Relaxed structures: PdIn2F5

Biaxial strain was applied to PdIn2F5 in the (001) plane. Positive strain is tensile. Indices refer to the conventional cell of the ordered crystal (P4/mmm). The atoms and the rest of the lattice relaxed, so that the only stress is the imposed one.

PdIn2F5 (P4/mmm), unstable to distortion according to a learned potential, relaxed in PBEsol (VASP):
{"group": "P4/mmm", "cell": {"a": 5.89, "c": 4.216}, "sites": [["F", "1b", 0, 0, 0.5], ["F", "4j", 0.2349, 0.2349, 0], ["In", "2e", 0, 0.5, 0.5], ["Pd", "1a", 0, 0, 0]]}

PdIn2F5 (P4/mmm), -1% biaxial strain in the (001) plane, relaxed in r2SCAN (VASP):
{"group": "P4/mmm", "cell": {"a": 5.879, "c": 4.249}, "sites": [["F", "1b", 0, 0, 0.5], ["F", "4j", 0.2358, 0.2358, 0], ["In", "2e", 0, 0.5, 0.5], ["Pd", "1a", 0, 0, 0]]}

PdIn2F5 (P4/mmm), -1% biaxial strain in the (001) plane, relaxed in PBEsol (VASP):
{"group": "P4/mmm", "cell": {"a": 5.831, "c": 4.228}, "sites": [["F", "1b", 0, 0, 0.5], ["F", "4j", 0.2371, 0.2371, 0], ["In", "2e", 0, 0.5, 0.5], ["Pd", "1a", 0, 0, 0]]}

PdIn2F5 (P4/mmm), +1% biaxial strain in the (001) plane, relaxed in r2SCAN (VASP):
{"group": "P4/mmm", "cell": {"a": 5.998, "c": 4.224}, "sites": [["F", "1b", 0, 0, 0.5], ["F", "4j", 0.2315, 0.2315, 0], ["In", "2e", 0, 0.5, 0.5], ["Pd", "1a", 0, 0, 0]]}

PdIn2F5 (P4/mmm), +1% biaxial strain in the (001) plane, relaxed in PBEsol (VASP):
{"group": "P4/mmm", "cell": {"a": 5.948, "c": 4.205}, "sites": [["F", "1b", 0, 0, 0.5], ["F", "4j", 0.2328, 0.2328, 0], ["In", "2e", 0, 0.5, 0.5], ["Pd", "1a", 0, 0, 0]]}

PdIn2F5 (P4/mmm), +2% biaxial strain in the (001) plane, relaxed in r2SCAN (VASP):
{"group": "P4/mmm", "cell": {"a": 6.057, "c": 4.213}, "sites": [["F", "1b", 0, 0, 0.5], ["F", "4j", 0.2295, 0.2295, 0], ["In", "2e", 0, 0.5, 0.5], ["Pd", "1a", 0, 0, 0]]}

PdIn2F5 (P4/mmm), +2% biaxial strain in the (001) plane, relaxed in PBEsol (VASP):
{"group": "P4/mmm", "cell": {"a": 6.007, "c": 4.194}, "sites": [["F", "1b", 0, 0, 0.5], ["F", "4j", 0.2307, 0.2307, 0], ["In", "2e", 0, 0.5, 0.5], ["Pd", "1a", 0, 0, 0]]}

PdIn2F5 (P4/mmm), +2% biaxial strain in the (001) plane, other dimensions held, relaxed in r2SCAN (VASP):
{"group": "P4/mmm", "cell": {"a": 6.057, "c": 4.236}, "sites": [["F", "1b", 0, 0, 0.5], ["F", "4j", 0.2294, 0.2294, 0], ["In", "2e", 0, 0.5, 0.5], ["Pd", "1a", 0, 0, 0]]}

PdIn2F5 (P4/mmm), +2% biaxial strain in the (001) plane, other dimensions held, relaxed in PBEsol (VASP):
{"group": "P4/mmm", "cell": {"a": 6.007, "c": 4.216}, "sites": [["F", "1b", 0, 0, 0.5], ["F", "4j", 0.2306, 0.2306, 0], ["In", "2e", 0, 0.5, 0.5], ["Pd", "1a", 0, 0, 0]]}
